Relaxed structures: LaNi4Zn2

One point defect at a time was put into LaNi4Zn2: Ni-on-Zn antisite; La-on-Zn antisite; La vacancy. The perfect cell has 28 atoms. Its lattice was held, and the atoms relaxed.

LaNi4Zn2 (I4/mmm), relaxed in PBEsol:
{"group": "I4/mmm", "cell": {"a": 6.219, "c": 5.011}, "sites": [["La", "2a", 0, 0, 0], ["Ni", "8h", 0.193, 0.193, 0.5], ["Zn", "4d", 0, 0.5, 0.25]]}

A neutral Ni-on-Zn antisite in LaNi4Zn2 (I4/mmm), 28-atom cell, relaxed in r2SCAN:
{"group": "I-42m", "cell": {"a": 8.843, "c": 10.13}, "sites": [["La", "8i", 0.2481, 0.2481, 0.8696], ["Ni", "2b", 0, 0, 0.5], ["Ni", "16j", 0.0555, 0.2472, 0.6172], ["Ni", "16j", 0.06, 0.2507, 0.1228], ["Zn", "2a", 0, 0, 0], ["Zn", "4c", 0, 0.5, 0], ["Zn", "4d", 0, 0.5, 0.25], ["Zn", "4e", 0, 0, 0.2552]]}

A neutral Ni-on-Zn antisite in LaNi4Zn2 (I4/mmm), 28-atom cell, relaxed in PBEsol:
{"group": "I-42m", "cell": {"a": 8.795, "c": 10.023}, "sites": [["La", "8i", 0.2484, 0.2484, 0.8711], ["Ni", "2b", 0, 0, 0.5], ["Ni", "16j", 0.0549, 0.2474, 0.6185], ["Ni", "16j", 0.0589, 0.2506, 0.124], ["Zn", "2a", 0, 0, 0], ["Zn", "4c", 0, 0.5, 0], ["Zn", "4d", 0, 0.5, 0.25], ["Zn", "4e", 0, 0, 0.2546]]}

A neutral La-on-Zn antisite in LaNi4Zn2 (I4/mmm), 28-atom cell, relaxed in r2SCAN:
{"group": "I-42m", "cell": {"a": 8.843, "c": 10.13}, "sites": [["La", "2b", 0, 0, 0.5], ["La", "8i", 0.2483, 0.2483, 0.8779], ["Ni", "16j", 0.0549, 0.2498, 0.1238], ["Ni", "16j", 0.0611, 0.2572, 0.643], ["Zn", "2a", 0, 0, 0], ["Zn", "4c", 0, 0.5, 0], ["Zn", "4d", 0, 0.5, 0.25], ["Zn", "4e", 0, 0, 0.2311]]}

A neutral La-on-Zn antisite in LaNi4Zn2 (I4/mmm), 28-atom cell, relaxed in PBEsol:
{"group": "I-42m", "cell": {"a": 8.795, "c": 10.023}, "sites": [["La", "2b", 0, 0, 0.5], ["La", "8i", 0.2477, 0.2477, 0.8764], ["Ni", "16j", 0.0549, 0.25, 0.124], ["Ni", "16j", 0.059, 0.2567, 0.639], ["Zn", "2a", 0, 0, 0], ["Zn", "4c", 0, 0.5, 0], ["Zn", "4d", 0, 0.5, 0.25], ["Zn", "4e", 0, 0, 0.2319]]}

A neutral La vacancy in LaNi4Zn2 (I4/mmm), 28-atom cell, relaxed in r2SCAN:
{"group": "I4/mmm", "cell": {"a": 8.843, "c": 10.13}, "sites": [["La", "2b", 0, 0, 0.5], ["La", "4d", 0, 0.5, 0.25], ["Ni", "8i", 0, 0.2655, 0], ["Ni", "8j", 0, 0.3364, 0.5], ["Ni", "16n", 0, 0.1884, 0.2412], ["Zn", "16m", 0.2473, 0.2473, 0.3753]]}

A neutral La vacancy in LaNi4Zn2 (I4/mmm), 28-atom cell, relaxed in PBEsol:
{"group": "I4/mmm", "cell": {"a": 8.795, "c": 10.023}, "sites": [["La", "2b", 0, 0, 0.5], ["La", "4d", 0, 0.5, 0.25], ["Ni", "8i", 0, 0.2616, 0], ["Ni", "8j", 0, 0.3369, 0.5], ["Ni", "16n", 0, 0.1896, 0.2435], ["Zn", "16m", 0.2474, 0.2474, 0.3753]]}
